Relaxed structures: Zr2TaS6

In Zr2TaS6, every Zr atom was replaced by Ti, Mo or Pt. Each began in the structure of Zr2TaS6, and the atoms and the lattice relaxed within its symmetry.

Zr2TaS6 (C2/m), relaxed in rVV10:
{"group": "C2/m", "cell": {"a": 13.312, "b": 3.587, "c": 8.558, "beta": 105.24}, "sites": [["S", "4i", 0.0217, 0, 0.2979], ["S", "4i", 0.1352, 0.5, 0.0181], ["S", "4i", 0.192, 0.5, 0.6413], ["Ta", "2a", 0, 0, 0], ["Zr", "4i", 0.1664, 0.5, 0.3308]]}

Ti2TaS6 (C2/m), relaxed in rVV10:
{"group": "C2/m", "cell": {"a": 13.054, "b": 3.429, "c": 8.313, "beta": 107.26}, "sites": [["S", "4i", 0.0278, 0, 0.3073], ["S", "4i", 0.1418, 0.5, 0.028], ["S", "4i", 0.1952, 0.5, 0.6392], ["Ta", "2a", 0, 0, 0], ["Ti", "4i", 0.1682, 0.5, 0.339]]}

Mo2TaS6 (C2/m), unstable to distortion according to a learned potential, relaxed in rVV10:
{"group": "C2/m", "cell": {"a": 13.267, "b": 3.333, "c": 8.428, "beta": 110.36}, "sites": [["Mo", "4i", 0.1883, 0.5, 0.367], ["S", "4i", 0.0364, 0, 0.3088], ["S", "4i", 0.1427, 0.5, 0.0353], ["S", "4i", 0.1823, 0.5, 0.6485], ["Ta", "2a", 0, 0, 0]]}

Pt2TaS6 (C2/m), unstable to distortion according to a learned potential, relaxed in r2SCAN+rVV10 (doubtful: the cells may differ in a second way, such as a distortion that only some of them made, so their differences needn't come from the stated change):
{"group": "C2/m", "cell": {"a": 11.634, "b": 3.506, "c": 9.853, "beta": 116.11}, "sites": [["Pt", "4i", 0.1662, 0.5, 0.3319], ["S", "4i", 0.0069, 0, 0.2529], ["S", "4i", 0.1674, 0.5, 0.0858], ["S", "4i", 0.179, 0.5, 0.5779], ["Ta", "2a", 0, 0, 0]]}

Pt2TaS6 (C2/m), held on the lattice of Zr2TaS6, relaxed in r2SCAN+rVV10:
{"group": "C2/m", "cell": {"a": 13.321, "b": 3.552, "c": 8.527, "beta": 105.84}, "sites": [["Pt", "4i", 0.1683, 0.5, 0.3331], ["S", "4i", 0.0391, 0, 0.3005], ["S", "4i", 0.1351, 0.5, 0.034], ["S", "4i", 0.2069, 0.5, 0.6226], ["Ta", "2a", 0, 0, 0]]}

Pt2TaS6 (C2/m), held on the lattice of Zr2TaS6, relaxed in rVV10:
{"group": "C2/m", "cell": {"a": 13.313, "b": 3.587, "c": 8.558, "beta": 105.24}, "sites": [["Pt", "4i", 0.1674, 0.5, 0.3319], ["S", "4i", 0.0353, 0, 0.3011], ["S", "4i", 0.1364, 0.5, 0.0301], ["S", "4i", 0.2047, 0.5, 0.6248], ["Ta", "2a", 0, 0, 0]]}
